Relaxed structures: TaNbSSe3

One point defect at a time was put into TaNbSSe3: S vacancy; Nb vacancy; Ta vacancy. The perfect cell has 24 atoms. Its lattice was held, and the atoms relaxed.

TaNbSSe3 (P3m1), relaxed in PBE+D3(BJ) (GPAW):
{"group": "P3m1", "cell": {"a": 3.393, "c": 12.079}, "sites": [["Nb", "1b", "1/3", "2/3", 0.2599], ["S", "1a", 0, 0, 0.3841], ["Se", "1a", 0, 0, 0.1183], ["Se", "1c", "2/3", "1/3", 0.6056], ["Se", "1c", "2/3", "1/3", 0.886], ["Ta", "1b", "1/3", "2/3", 0.7461]]}

A neutral S vacancy in TaNbSSe3 (P3m1), 24-atom cell, relaxed in PBE+D3(BJ) (GPAW):
{"group": "P3m1", "cell": {"a": 6.787, "c": 12.079}, "sites": [["Nb", "1a", 0, 0, 0.7453], ["Nb", "3d", 0.518, 0.0359, 0.7432], ["S", "3d", 0.3287, 0.1644, 0.6148], ["Se", "1b", "1/3", "2/3", 0.8502], ["Se", "1c", "2/3", "1/3", 0.1173], ["Se", "1c", "2/3", "1/3", 0.391], ["Se", "3d", 0.1664, 0.3328, 0.1129], ["Se", "3d", 0.1667, 0.3334, 0.3946], ["Se", "3d", 0.3346, 0.1673, 0.8892], ["Ta", "1a", 0, 0, 0.2537], ["Ta", "3d", 0.0065, 0.5033, 0.2539]]}

A neutral Nb vacancy in TaNbSSe3 (P3m1), 24-atom cell, relaxed in PBE+D3(BJ) (GPAW):
{"group": "P3m1", "cell": {"a": 6.787, "c": 12.079}, "sites": [["Nb", "3d", 0.5069, 0.0137, 0.7355], ["S", "1b", "1/3", "2/3", 0.6152], ["S", "3d", 0.3322, 0.1661, 0.6192], ["Se", "1b", "1/3", "2/3", 0.8743], ["Se", "1c", "2/3", "1/3", 0.1108], ["Se", "1c", "2/3", "1/3", 0.3998], ["Se", "3d", 0.1672, 0.3345, 0.3933], ["Se", "3d", 0.1677, 0.3354, 0.1159], ["Se", "3d", 0.3438, 0.1719, 0.8836], ["Ta", "1a", 0, 0, 0.254], ["Ta", "3d", 0.5048, 0.0096, 0.2545]]}

A neutral Ta vacancy in TaNbSSe3 (P3m1), 24-atom cell, relaxed in PBE+D3(BJ) (GPAW):
{"group": "P3m1", "cell": {"a": 6.787, "c": 12.079}, "sites": [["Nb", "1a", 0, 0, 0.7396], ["Nb", "3d", 0.0106, 0.5053, 0.7407], ["S", "1b", "1/3", "2/3", 0.6115], ["S", "3d", 0.337, 0.1685, 0.6179], ["Se", "1b", "1/3", "2/3", 0.8873], ["Se", "1c", "2/3", "1/3", 0.1183], ["Se", "1c", "2/3", "1/3", 0.3887], ["Se", "3d", 0.1654, 0.3307, 0.1154], ["Se", "3d", 0.1664, 0.3329, 0.3927], ["Se", "3d", 0.3341, 0.1671, 0.8805], ["Ta", "3d", 0.0143, 0.5071, 0.2532]]}
